Relaxed structures: AgCuAl

Films of AgCuAl with (11-20) faces were cut to different thicknesses. Each has the bulk's composition, and bare surfaces. The in-plane lattice was held at the bulk's, and all atoms relaxed.

The (11-20) surface of AgCuAl (P3m1), 4.2 Å film, relaxed in PBEsol (VASP):
9
Lattice="6.4015 0 0 0 4.8595 0 0 0 15.8146" pbc="T T F"
Ag 4.246 0.915 6.486
Al 0.106 2.418 6.463
Cu 2.054 3.945 6.713
Al 0.04 0.025 7.907
Cu 2.036 1.532 7.907
Ag 4.317 3.325 7.907
Cu 2.054 3.945 9.101
Ag 4.246 0.915 9.328
Al 0.106 2.418 9.351

The (11-20) surface of AgCuAl (P3m1), 5.6 Å film, relaxed in PBEsol (VASP):
12
Lattice="6.4015 0 0 0 4.8595 0 0 0 17.2219" pbc="T T F"
Ag 4.237 0.888 6.505
Al 0.104 2.445 6.573
Cu 2.058 3.945 6.861
Al 0.042 0.038 7.77
Ag 4.301 3.299 7.836
Cu 2.062 1.533 7.857
Ag 4.301 0.869 9.386
Cu 2.062 3.962 9.364
Al 0.042 2.468 9.451
Cu 2.058 1.516 10.361
Al 0.104 0.015 10.648
Ag 4.237 3.318 10.717

The (11-20) surface of AgCuAl (P3m1), 7.0 Å film, relaxed in PBEsol (VASP):
15
Lattice="6.4015 0 0 0 4.8595 0 0 0 18.6292" pbc="T T F"
Ag 4.229 0.892 6.484
Al 0.121 2.428 6.463
Cu 2.051 3.938 6.847
Al 0.039 0.035 7.816
Ag 4.314 3.29 7.838
Cu 2.047 1.558 7.936
Ag 4.234 0.868 9.315
Al 0.09 2.446 9.315
Cu 2.08 3.988 9.315
Cu 2.047 1.558 10.693
Al 0.039 0.035 10.813
Ag 4.314 3.29 10.791
Cu 2.051 3.938 11.782
Ag 4.229 0.892 12.145
Al 0.121 2.428 12.166
